BaRh2Cu (R-3m)

This crystal was built from BaRh2Zn (R-3m) by replacing Zn by Cu.

The geometry is from r2SCAN (our DFT code, 500 eV cutoff) under symmetry constraints. Values from the hybrid HSE06 (our DFT code) follow a separate relaxation.

Computing times, on virtual CPUs of a shared AMD EPYC server
Method | k-points | One run
r2SCAN (our DFT code) | 10×10×10 | 47 s on 1 CPU
MS-PBEl (VASP) | 10×10×10 | not given
r2SCAN+D3(BJ) (our DFT code) | 10×10×10 | 55 s on 2 CPUs
HSE06 (our DFT code) | 8×8×8 | 37 s on 6 CPUs
One run is the wall time to compute the 4-atom cell from scratch, at fixed geometry with those k-points, plus any analysis of its bands, orbitals and charges, which differs between methods.

The plasma energy is the unscreened one, from the bands' slopes on the Fermi surface, which was sampled on a fine grid of its own, and not on the k-mesh. It is not the plasmon's energy, which is shifted by transitions between bands. Among metals that have been measured, Drude fits to optical data mostly come within 10% of such values for simple and noble metals. They are up to about 40% lower for transition metals and their compounds, and lower still for strongly correlated ones. The mean over directions is a root mean square, and can be far from the value in any one direction: here the values in the basal plane and along c differ by a factor of up to 5.3. In so anisotropic a metal, the value for the direction that conducts least is rough, and can be off twofold or more. The resistivity is only the part that phonons cause in a perfect, ordered crystal, by the Boltzmann equation with harmonic phonons and no thermal expansion. In tests, half of 74 compounds measured 1.1 to 2 times r2SCAN's value, or 1.2 to 2.1 times PBEsol's, in part from their defects. A quarter measured more, carbides often several times as much, and a few about a third less than was computed. The mean over directions is the inverse of the mean conductivity, and is near a polycrystal's value. HSE06 tends to make a metal's bands too wide and its moments too large, so a GGA is often nearer to measurement.

data_BaRh2Cu
_symmetry_space_group_name_H-M 'R-3m'
_symmetry_Int_Tables_number 166
_cell_length_a 4.378
_cell_length_b 4.378
_cell_length_c 16.41
_cell_angle_alpha 90
_cell_angle_beta 90
_cell_angle_gamma 120
loop_
_atom_site_label
_atom_site_fract_x
_atom_site_fract_y
_atom_site_fract_z
Cu1 0 0 0.5
Rh1 0 0 0.1792
Ba1 0 0 0

Method | Formation energy (eV/atom) | Volume per atom (Å³) | Resistivity from phonons at 300 K (mean over directions), in μΩ cm | Drude plasma energy (mean over directions), in eV
r2SCAN | −0.134 | 22.70 | 58.0 | 2.76
HSE06 | −0.169 | 22.61 | n/a | n/a

It has no band gap in r2SCAN, and the states at the Fermi level are mainly Rh d. It has none in HSE06 either. The machine-learned potential PET-OMAD-S disagrees on the formation energy, giving −0.002 eV/atom.

At 0 K, r2SCAN finds no imaginary vibration in a supercell of 256 atoms.